Relaxed structures: BaTiO3

Biaxial strain was applied to BaTiO3 in the (110) plane. Positive strain is tensile. The atoms and the rest of the lattice relaxed, so that the only stress is the imposed one.

BaTiO3 (P4mm), -2% biaxial strain in the (110) plane, relaxed in PBEsol (GPAW) (doubtful):
{"group": "Cmm2", "cell": {"a": 5.501, "b": 5.676, "c": 3.967}, "sites": [["Ba", "2b", 0, 0.5, 0.5766], ["O", "2a", 0, 0, 0.5629], ["O", "4c", 0.25, 0.25, 0.0671], ["Ti", "2a", 0, 0, 0.0862]]}

BaTiO3 (P4mm), -1% biaxial strain in the (110) plane, relaxed in PBEsol (GPAW):
{"group": "Cmm2", "cell": {"a": 5.557, "b": 5.644, "c": 4.008}, "sites": [["Ba", "2b", 0, 0.5, 0.579], ["O", "2a", 0, 0, 0.5582], ["O", "4c", 0.25, 0.25, 0.0654], ["Ti", "2a", 0, 0, 0.0919]]}

BaTiO3 (P4mm), +1% biaxial strain in the (110) plane, relaxed in PBEsol (GPAW):
{"group": "Cmm2", "cell": {"a": 5.584, "b": 5.669, "c": 4.089}, "sites": [["Ba", "2b", 0, 0.5, 0.4163], ["O", "2a", 0, 0, 0.45], ["O", "4c", 0.25, 0.25, 0.9367], ["Ti", "2a", 0, 0, 0.9002]]}

BaTiO3 (P4mm), +2% biaxial strain in the (110) plane, relaxed in PBEsol (GPAW):
{"group": "Cmm2", "cell": {"a": 5.558, "b": 5.725, "c": 4.129}, "sites": [["Ba", "2b", 0, 0.5, 0.4137], ["O", "2a", 0, 0, 0.4541], ["O", "4c", 0.25, 0.25, 0.9376], ["Ti", "2a", 0, 0, 0.897]]}

BaTiO3 (P4mm), +2% biaxial strain in the (110) plane, other dimensions held, relaxed in PBEsol (GPAW):
{"group": "Cmm2", "cell": {"a": 5.613, "b": 5.725, "c": 4.129}, "sites": [["Ba", "2b", 0, 0.5, 0.4135], ["O", "2a", 0, 0, 0.4546], ["O", "4c", 0.25, 0.25, 0.9375], ["Ti", "2a", 0, 0, 0.8968]]}
